Relaxed structures: HfNbO4

In HfNbO4, a fraction x of the Nb atoms was replaced by Ti. Every composition used one cell of 12 atoms with 2 of these sites, and the atoms and the lattice relaxed.

HfTiO4 (I41/amd), unstable to distortion according to a learned potential, relaxed in PBE (GPAW):
{"group": "I4_1/amd", "origin": 2, "cell": {"a": 4.977, "c": 9.938}, "sites": [["Hf", "4a", 0, 0.25, 0.875], ["O", "16f", 0.2407, 0, 0.5], ["Ti", "4b", 0, 0.25, 0.375]]}
